Relaxed structures: HfZr5N6

Biaxial strain was applied to HfZr5N6 in the (100) plane. Positive strain is tensile. Indices refer to the conventional cell of the ordered crystal (P-1). On the cubic axes of the simpler crystal in which Zr and Hf aren't told apart, (100) is of the type {751}. The atoms and the rest of the lattice relaxed, so that the only stress is the imposed one.

HfZr5N6 (C2/m), -1% biaxial strain in the (100) plane, relaxed in PBEsol:
{"group": "P-1", "cell": {"a": 3.231, "b": 5.504, "c": 8.423, "alpha": 70.93, "beta": 79.16, "gamma": 89.75}, "sites": [["Hf", "1a", 0, 0, 0], ["N", "2i", 0.0823, 0.4119, 0.8352], ["N", "2i", 0.2501, 0.2493, 0.5], ["N", "2i", 0.4186, 0.0814, 0.1629], ["Zr", "1e", 0.5, 0.5, 0], ["Zr", "2i", 0.1664, 0.8327, 0.667], ["Zr", "2i", 0.3331, 0.6662, 0.3341]]}

HfZr5N6 (C2/m), +1% biaxial strain in the (100) plane, relaxed in PBEsol:
{"group": "P-1", "cell": {"a": 3.194, "b": 5.615, "c": 8.577, "alpha": 109.09, "beta": 100.42, "gamma": 90.05}, "sites": [["Hf", "1a", 0, 0, 0], ["N", "2i", 0.0823, 0.7534, 0.1647], ["N", "2i", 0.25, 0.2507, 0.4999], ["N", "2i", 0.4188, 0.7563, 0.8374], ["Zr", "1e", 0.5, 0.5, 0], ["Zr", "2i", 0.1667, 0.5003, 0.3331], ["Zr", "2i", 0.3328, 0.9999, 0.6658]]}

HfZr5N6 (C2/m), +2% biaxial strain in the (100) plane, relaxed in PBEsol:
{"group": "P-1", "cell": {"a": 3.174, "b": 5.671, "c": 8.643, "alpha": 109.07, "beta": 99.93, "gamma": 90.2}, "sites": [["Hf", "1a", 0, 0, 0], ["N", "2i", 0.0821, 0.7537, 0.1645], ["N", "2i", 0.2499, 0.2507, 0.4998], ["N", "2i", 0.419, 0.7567, 0.8376], ["Zr", "1e", 0.5, 0.5, 0], ["Zr", "2i", 0.1666, 0.5004, 0.333], ["Zr", "2i", 0.3329, 0.0001, 0.6657]]}

HfZr5N6 (C2/m), +2% biaxial strain in the (100) plane, other dimensions held, relaxed in PBEsol:
{"group": "P-1", "cell": {"a": 3.215, "b": 5.671, "c": 8.654, "alpha": 109.09, "beta": 100.25, "gamma": 90.1}, "sites": [["Hf", "1a", 0, 0, 0], ["N", "2i", 0.0822, 0.4109, 0.1645], ["N", "2i", 0.25, 0.2493, 0.4999], ["N", "2i", 0.4191, 0.081, 0.8377], ["Zr", "1e", 0.5, 0.5, 0], ["Zr", "2i", 0.1668, 0.8328, 0.3332], ["Zr", "2i", 0.3327, 0.6658, 0.6657]]}
